Relaxed structures: Sb2Se3

One point defect at a time was put into a sheet of Sb2Se3: Sb vacancy (6-fold site); Se-on-Sb antisite (6-fold site). The perfect cell has 30 atoms. Its lattice was held, and the atoms relaxed.

A neutral Sb vacancy (6-fold site) in a sheet of Sb2Se3, 30-atom cell, relaxed in PBEsol (VASP):
29
Lattice="9.9675 0 0 0 11.91 0 0 0 18.0515" pbc="T T F"
Se 8.051 6.907 6.129
Se 8.051 10.958 6.129
Se 7.874 2.977 6.331
Sb 9.499 1.081 7.142
Sb 9.499 4.874 7.142
Se 5.045 8.932 7.23
Se 4.932 0.879 7.265
Se 4.932 5.076 7.265
Sb 9.707 8.932 7.274
Sb 6.43 6.9 8.341
Sb 6.43 10.965 8.341
Se 1.777 2.977 8.493
Se 1.602 6.964 8.639
Se 1.602 10.901 8.639
Se 8.4 0.931 9.501
Se 8.4 5.024 9.501
Se 8.37 8.932 9.465
Sb 3.679 1.06 9.627
Sb 3.679 4.895 9.627
Sb 3.487 8.932 9.772
Sb 0.393 2.977 10.742
Se 5.056 2.977 10.783
Se 5.063 6.918 10.845
Se 5.063 10.947 10.845
Sb 0.259 6.874 10.869
Sb 0.259 10.991 10.869
Se 1.812 1.048 11.915
Se 1.812 4.907 11.915
Se 1.933 8.932 11.929

A neutral Se-on-Sb antisite (6-fold site) in a sheet of Sb2Se3, 30-atom cell, relaxed in PBEsol (VASP):
30
Lattice="9.9675 0 0 0 11.91 0 0 0 18.0515" pbc="T T F"
Se 8.198 6.952 6.039
Se 8.198 10.913 6.039
Se 8.036 2.977 6.177
Sb 9.653 1.004 7.193
Sb 9.653 4.951 7.193
Sb 9.686 8.932 7.166
Se 5.014 1.101 7.331
Se 5.014 4.854 7.331
Se 4.845 8.932 7.275
Se 6.471 2.977 8.327
Sb 6.481 6.951 8.331
Sb 6.481 10.913 8.331
Se 1.566 2.977 8.615
Se 1.609 6.92 8.562
Se 1.609 10.945 8.562
Se 8.275 1.064 9.425
Se 8.275 4.891 9.425
Se 8.396 8.932 9.45
Sb 3.53 0.998 9.738
Sb 3.53 4.957 9.738
Sb 3.498 8.932 9.701
Se 5.222 2.977 10.647
Sb 0.289 6.926 10.834
Se 5.072 6.951 10.781
Sb 0.289 10.939 10.834
Se 5.072 10.914 10.781
Sb 0.297 2.977 10.915
Se 1.784 0.997 12.015
Se 1.784 4.958 12.015
Se 1.683 8.932 11.999
